Computed properties of HfTiS2Se2 (C2)

HfTiS2Se2 was built from HfSnS2Se2 (C2; itself made from SnS2 by substitution) by replacing Sn by Ti.

PBEsol: plane-wave DFT (VASP), gave the structure
G0W0@PBE: many-body GW (VASP), at the PBEsol geometry
PET-OMat-S: machine-learned potential, relaxed for itself
GLLB-SC: DFT with a model potential (GPAW), at the PBEsol geometry

Computing times, on virtual CPUs of a shared server
Method | k-points | One run
PBEsol (VASP) | 5×5×6 | not given
GLLB-SC (GPAW) | 5×5×6 | 1.9 min on 2 CPUs
HSEsol (VASP) | 3×3×4 | not given
G0W0@PBE (VASP) | 2×2×3 | not given
PET-OMat-S | n/a | under 1 s on 1 CPU
One run is the wall time to compute the 6-atom cell from scratch, at fixed geometry with those k-points, plus any analysis of its bands, orbitals and charges, which differs between methods.

The G0W0@PBE gap is rough, as its k-mesh is coarse. The formation energy's elemental references include the S8 molecule.

Property | Method and value
Band gap (eV) | PBEsol gives 1.29, G0W0@PBE gives 2.60, GLLB-SC gives 2.47
Formation energy (eV/atom) | PBEsol gives −0.989, PET-OMat-S gives −1.051
Volume per atom (Å³) | PBEsol gives 27.43, PET-OMat-S gives 31.20
Mean static permittivity | PBEsol gives 9.8
Bulk modulus (GPa) | PBEsol gives 13, PET-OMat-S gives 8
Harmonic-mean electron mass (m_e) | PBEsol gives 1.284, GLLB-SC gives 1.407
Harmonic-mean hole mass (m_e) | PBEsol gives 0.90, GLLB-SC gives 1.09
Long-wavelength refractive index | PBEsol gives 2.66

In PBEsol the gap is indirect; the valence edge is mainly Se p; the conduction edge is mainly Ti d and Hf d.

At 0 K, PBEsol finds no imaginary vibration at the zone centre.

Monoclinic, C2 (No. 5), with a = 7.950 Å, b = 10.359 Å, c = 5.621 Å, β = 134.7°
S 4c (0.259, 0.6284, 0.023)
Se 4c (0.238, 0.3715, 0.476)
Ti 2b (0, 0.2455, 1/2)
Hf 2a (0, 0.0049, 0)

Hf has 2 S at 2.38 and 2 Se at 2.51 Å; Ti has 2 S at 2.26 and 2 Se at 2.38 Å.